Relaxed structures: Ti3IrRh2

In Ti3IrRh2, one Ti atom in 12 (next to 4 Ir, 4 Rh and 4 Ti) was replaced by Mg, Mn or Hf. All runs used one cell of 24 atoms, in which the atoms and the lattice relaxed.

Ti3IrRh2 (P4/mmm), relaxed in PBEsol:
{"group": "P4/mmm", "cell": {"a": 2.915, "c": 10.228}, "sites": [["Ir", "1d", 0.5, 0.5, 0.5], ["Rh", "2h", 0.5, 0.5, 0.1674], ["Ti", "1a", 0, 0, 0], ["Ti", "2g", 0, 0, 0.3325]]}

Mg substituting for Ti (next to 4 Ir, 4 Rh and 4 Ti) in Ti3IrRh2 (P4/mmm), 1 in 12, relaxed in r2SCAN:
{"group": "I4mm", "cell": {"a": 5.903, "c": 20.314}, "sites": [["Ir", "8c", 0.2481, 0.2481, 0.7498], ["Mg", "2a", 0, 0, 0.166], ["Rh", "8c", 0.2483, 0.2483, 0.5842], ["Rh", "8c", 0.2499, 0.2499, 0.4162], ["Ti", "2a", 0, 0, 0.001], ["Ti", "2a", 0, 0, 0.3322], ["Ti", "2a", 0, 0, 0.5007], ["Ti", "2a", 0, 0, 0.6656], ["Ti", "2a", 0, 0, 0.8328], ["Ti", "4b", 0, 0.5, 0.0002], ["Ti", "4b", 0, 0.5, 0.1666], ["Ti", "4b", 0, 0.5, 0.3336]]}

Mg substituting for Ti (next to 4 Ir, 4 Rh and 4 Ti) in Ti3IrRh2 (P4/mmm), 1 in 12, relaxed in PBEsol:
{"group": "I4mm", "cell": {"a": 5.862, "c": 20.222}, "sites": [["Ir", "8c", 0.2484, 0.2484, 0.7498], ["Mg", "2a", 0, 0, 0.1653], ["Rh", "8c", 0.2482, 0.2482, 0.5834], ["Rh", "8c", 0.2499, 0.2499, 0.417], ["Ti", "2a", 0, 0, 0.0008], ["Ti", "2a", 0, 0, 0.3328], ["Ti", "2a", 0, 0, 0.5005], ["Ti", "2a", 0, 0, 0.6657], ["Ti", "2a", 0, 0, 0.8331], ["Ti", "4b", 0, 0.5, 0.0002], ["Ti", "4b", 0, 0.5, 0.1666], ["Ti", "4b", 0, 0.5, 0.3337]]}

Mn substituting for Ti (next to 4 Ir, 4 Rh and 4 Ti) in Ti3IrRh2 (P4/mmm), 1 in 12, spin-polarized, relaxed in r2SCAN:
{"group": "I4mm", "cell": {"a": 5.883, "c": 20.411}, "sites": [["Ir", "8c", 0.2489, 0.2489, 0.7503], ["Mn", "2a", 0, 0, 0.167], ["Rh", "8c", 0.2495, 0.2495, 0.5859], ["Rh", "8c", 0.2499, 0.2499, 0.4138], ["Ti", "2a", 0, 0, 0.0004], ["Ti", "2a", 0, 0, 0.3328], ["Ti", "2a", 0, 0, 0.5012], ["Ti", "2a", 0, 0, 0.6656], ["Ti", "2a", 0, 0, 0.8324], ["Ti", "4b", 0, 0.5, 0.0003], ["Ti", "4b", 0, 0.5, 0.1666], ["Ti", "4b", 0, 0.5, 0.3335]]}

Mn substituting for Ti (next to 4 Ir, 4 Rh and 4 Ti) in Ti3IrRh2 (P4/mmm), 1 in 12, spin-polarized, relaxed in PBEsol:
{"group": "I4mm", "cell": {"a": 5.826, "c": 20.348}, "sites": [["Ir", "8c", 0.2493, 0.2493, 0.2494], ["Mn", "2a", 0, 0, 0.1661], ["Rh", "8c", 0.2495, 0.2495, 0.0833], ["Rh", "8c", 0.2499, 0.2499, 0.9173], ["Ti", "2a", 0, 0, 0.0002], ["Ti", "2a", 0, 0, 0.3341], ["Ti", "2a", 0, 0, 0.501], ["Ti", "2a", 0, 0, 0.666], ["Ti", "2a", 0, 0, 0.8325], ["Ti", "4b", 0, 0.5, 0.0005], ["Ti", "4b", 0, 0.5, 0.1662], ["Ti", "4b", 0, 0.5, 0.3333]]}

Hf substituting for Ti (next to 4 Ir, 4 Rh and 4 Ti) in Ti3IrRh2 (P4/mmm), 1 in 12, relaxed in r2SCAN:
{"group": "I4mm", "cell": {"a": 5.907, "c": 20.595}, "sites": [["Hf", "2a", 0, 0, 0.1653], ["Ir", "8c", 0.2475, 0.2475, 0.7553], ["Rh", "8c", 0.2468, 0.2468, 0.5773], ["Rh", "8c", 0.25, 0.25, 0.9166], ["Ti", "2a", 0, 0, 0.3341], ["Ti", "2a", 0, 0, 0.4983], ["Ti", "2a", 0, 0, 0.6669], ["Ti", "2a", 0, 0, 0.8358], ["Ti", "2a", 0, 0, 0.9997], ["Ti", "4b", 0, 0.5, 0.1674], ["Ti", "4b", 0, 0.5, 0.3352], ["Ti", "4b", 0, 0.5, 0.499]]}

Hf substituting for Ti (next to 4 Ir, 4 Rh and 4 Ti) in Ti3IrRh2 (P4/mmm), 1 in 12, relaxed in PBEsol:
{"group": "I4mm", "cell": {"a": 5.859, "c": 20.545}, "sites": [["Hf", "2a", 0, 0, 0.1651], ["Ir", "8c", 0.2473, 0.2473, 0.7546], ["Rh", "8c", 0.2465, 0.2465, 0.5779], ["Rh", "8c", 0.2499, 0.2499, 0.9168], ["Ti", "2a", 0, 0, 0.334], ["Ti", "2a", 0, 0, 0.4982], ["Ti", "2a", 0, 0, 0.6668], ["Ti", "2a", 0, 0, 0.8358], ["Ti", "2a", 0, 0, 0.9999], ["Ti", "4b", 0, 0.5, 0.1672], ["Ti", "4b", 0, 0.5, 0.3352], ["Ti", "4b", 0, 0.5, 0.499]]}
